MgHfPt2As2 (I-42d)

MgHfPt2As2 was modelled from MgHfPt2Sb2 (I-42d) by replacing Sb by As.

Method
The geometry is from r2SCAN (VASP, 450 eV cutoff) under symmetry constraints. Values from PBEsol (VASP) and the machine-learned potential PET-OMAD-S follow a separate relaxation.

Computing times, on virtual CPUs of a shared Intel Xeon server
Method | k-points | One run
r2SCAN (VASP) | 7×7×7 | not given
r2SCAN (GPAW) | 7×7×7 | 9.9 min on 8 CPUs
PBEsol (VASP) | 7×7×7 | not given
mBEEF (VASP) | 7×7×7 | not given
LAK (VASP) | 7×7×7 | not given
HSE06 (VASP) | 6×6×6 | not given
PET-OMAD-S | n/a | under 1 s on 1 CPU
One run is the wall time to compute the 12-atom cell from scratch, at fixed geometry with those k-points, plus any analysis of its bands, orbitals and charges, which differs between methods. HSE06 (VASP) takes its exact exchange from every second k-point along each axis.

The density of states is a broadened average over interpolated bands, and can be 20% or more from the value at the Fermi level itself.

Structure
The crystal is tetragonal (I-42d). Its primitive cell in extended XYZ format, in Å:
12
Lattice="-3.052 3.052 6.1399 3.052 -3.052 6.1399 3.052 3.052 -6.1399" pbc="T T T"
Mg 0 3.052 3.07
Mg 0 0 0
As 0 3.052 6.089
As 0 3.052 0.051
As 0 0 9.26
As 0 0 3.019
Hf 3.052 0 3.07
Hf 0 0 6.14
Pt 1.526 1.468 4.605
Pt 4.52 1.526 1.535
Pt 1.526 1.584 -1.535
Pt -1.468 1.526 7.675

Properties
Property | Method and value
Formation energy (eV/atom) | r2SCAN gives −0.918, PBEsol gives −0.808, PET-OMAD-S gives −0.770
Volume per atom (Å³) | r2SCAN gives 19.06, PBEsol gives 18.87, PET-OMAD-S gives 19.01
Bulk modulus (GPa) | PET-OMAD-S gives 118
Density of states within 0.4 eV of E_F (states/eV per atom) | r2SCAN gives 0.07, PBEsol gives 0.10

It has no band gap in r2SCAN.

Stability
At 0 K, PET-OMAD-S finds no imaginary vibration at the zone centre.